Relaxed structures: CaBi2

In CaBi2, every Ca atom was replaced by Mg, Sr, Y or Ba. Each began in the structure of CaBi2, and the atoms and the lattice relaxed within its symmetry.

CaBi2 (Cmcm), relaxed in BLYP (SIESTA):
{"group": "Cmcm", "cell": {"a": 4.872, "b": 17.963, "c": 4.686}, "sites": [["Bi", "4c", 0, 0.2583, 0.25], ["Bi", "4c", 0, 0.4367, 0.75], ["Ca", "4c", 0, 0.1027, 0.75]]}

MgBi2 (Cmcm), unstable to distortion according to a learned potential, relaxed in r2SCAN (VASP):
{"group": "Cmcm", "cell": {"a": 3.417, "b": 17.874, "c": 5.602}, "sites": [["Bi", "4c", 0, 0.2962, 0.75], ["Bi", "4c", 0, 0.4133, 0.25], ["Mg", "4c", 0, 0.0588, 0.25]]}

SrBi2 (Cmcm), relaxed in PBEsol (VASP):
{"group": "Cmcm", "cell": {"a": 4.899, "b": 17.373, "c": 4.554}, "sites": [["Bi", "4c", 0, 0.2564, 0.25], ["Bi", "4c", 0, 0.4369, 0.75], ["Sr", "4c", 0, 0.1005, 0.75]]}

SrBi2 (Cmcm), relaxed in BLYP (SIESTA):
{"group": "Cmcm", "cell": {"a": 5.073, "b": 18.769, "c": 4.722}, "sites": [["Bi", "4c", 0, 0.258, 0.25], ["Bi", "4c", 0, 0.4406, 0.75], ["Sr", "4c", 0, 0.1055, 0.75]]}

YBi2 (Cmcm), unstable to distortion according to a learned potential, relaxed in PBEsol (VASP):
{"group": "Cmcm", "cell": {"a": 4.45, "b": 16.654, "c": 4.61}, "sites": [["Bi", "4c", 0, 0.2503, 0.75], ["Bi", "4c", 0, 0.428, 0.25], ["Y", "4c", 0, 0.0999, 0.25]]}

YBi2 (Cmcm), unstable to distortion according to a learned potential, relaxed in BLYP (SIESTA):
{"group": "Cmcm", "cell": {"a": 4.593, "b": 18.146, "c": 4.699}, "sites": [["Bi", "4c", 0, 0.2506, 0.75], ["Bi", "4c", 0, 0.4288, 0.25], ["Y", "4c", 0, 0.1053, 0.25]]}

BaBi2 (Cmcm), unstable to distortion according to a learned potential, relaxed in BLYP (SIESTA):
{"group": "Cmcm", "cell": {"a": 5.256, "b": 19.919, "c": 4.774}, "sites": [["Ba", "4c", 0, 0.1083, 0.75], ["Bi", "4c", 0, 0.2571, 0.25], ["Bi", "4c", 0, 0.4464, 0.75]]}

SrBi2 (Cmcm), held on the lattice of CaBi2, relaxed in r2SCAN (VASP):
{"group": "Cmcm", "cell": {"a": 4.776, "b": 17.319, "c": 4.53}, "sites": [["Bi", "4c", 0, 0.2559, 0.25], ["Bi", "4c", 0, 0.438, 0.75], ["Sr", "4c", 0, 0.1011, 0.75]]}

SrBi2 (Cmcm), held on the lattice of CaBi2, relaxed in PBEsol (VASP):
{"group": "Cmcm", "cell": {"a": 4.718, "b": 16.758, "c": 4.525}, "sites": [["Bi", "4c", 0, 0.2548, 0.25], ["Bi", "4c", 0, 0.4346, 0.75], ["Sr", "4c", 0, 0.0985, 0.75]]}

SrBi2 (Cmcm), held on the lattice of CaBi2, relaxed in BLYP (SIESTA):
{"group": "Cmcm", "cell": {"a": 4.869, "b": 17.97, "c": 4.689}, "sites": [["Bi", "4c", 0, 0.2563, 0.25], ["Bi", "4c", 0, 0.4381, 0.75], ["Sr", "4c", 0, 0.102, 0.75]]}
